Relaxed structures: AlBSb2

In AlBSb2 at 3 GPa, every Sb atom was replaced by P or Bi. Each began in the structure of AlBSb2, and the atoms and the lattice relaxed at 3 GPa within its symmetry.

AlBSb2 (R3m), at 3 GPa, relaxed in PBEsol (VASP):
{"group": "R3m", "cell": {"a": 3.933, "c": 20.131}, "sites": [["Al", "3a", 0, 0, 0.5028], ["B", "3a", 0, 0, 0.0007], ["Sb", "3a", 0, 0, 0.113], ["Sb", "3a", 0, 0, 0.6335]]}

AlBSb2 (R3m), at 3 GPa, relaxed in PBE (SIESTA):
{"group": "R3m", "cell": {"a": 4.011, "c": 20.269}, "sites": [["Al", "3a", 0, 0, 0.5019], ["B", "3a", 0, 0, 0.0009], ["Sb", "3a", 0, 0, 0.114], ["Sb", "3a", 0, 0, 0.6332]]}

AlBP2 (R3m), at 3 GPa, relaxed in PBEsol (VASP):
{"group": "R3m", "cell": {"a": 3.469, "c": 17.747}, "sites": [["Al", "3a", 0, 0, 0.5024], ["B", "3a", 0, 0, 0.0014], ["P", "3a", 0, 0, 0.1115], ["P", "3a", 0, 0, 0.6347]]}

AlBP2 (R3m), at 3 GPa, relaxed in PBE (SIESTA):
{"group": "R3m", "cell": {"a": 3.519, "c": 17.886}, "sites": [["Al", "3a", 0, 0, 0.5019], ["B", "3a", 0, 0, 0.0015], ["P", "3a", 0, 0, 0.1123], ["P", "3a", 0, 0, 0.6343]]}

AlBBi2 (R3m), at 3 GPa, relaxed in PBEsol (VASP):
{"group": "R3m", "cell": {"a": 4.07, "c": 20.77}, "sites": [["Al", "3a", 0, 0, 0.5026], ["B", "3a", 0, 0, 0.0008], ["Bi", "3a", 0, 0, 0.1134], ["Bi", "3a", 0, 0, 0.6332]]}

AlBBi2 (R3m), at 3 GPa, relaxed in r2SCAN (VASP):
{"group": "R3m", "cell": {"a": 4.127, "c": 20.797}, "sites": [["Al", "3a", 0, 0, 0.5016], ["B", "3a", 0, 0, 0.0009], ["Bi", "3a", 0, 0, 0.1147], ["Bi", "3a", 0, 0, 0.6327]]}

AlBBi2 (R3m), at 3 GPa, relaxed in PBE (SIESTA):
{"group": "R3m", "cell": {"a": 4.161, "c": 21.015}, "sites": [["Al", "3a", 0, 0, 0.498], ["B", "3a", 0, 0, 0.9992], ["Bi", "3a", 0, 0, 0.3671], ["Bi", "3a", 0, 0, 0.8857]]}
